Relaxed structures: CrCoAl

Superlattices of CrCoAl and CrCoGa were built with (110) interfaces. Each has n planes of Al and then n of Ga, and n was varied. Each stands free: its atoms and lattice relaxed, so the two kinds of layer share one in-plane lattice. The two pure crystals are given unstrained, in the same structure.

CrCoAl (I4mm), relaxed in PBEsol (VASP):
{"group": "I4mm", "cell": {"a": 2.639, "c": 9.894}, "sites": [["Al", "2a", 0, 0, 0.3118], ["Co", "2a", 0, 0, 0.6477], ["Cr", "2a", 0, 0, 0.9959]]}
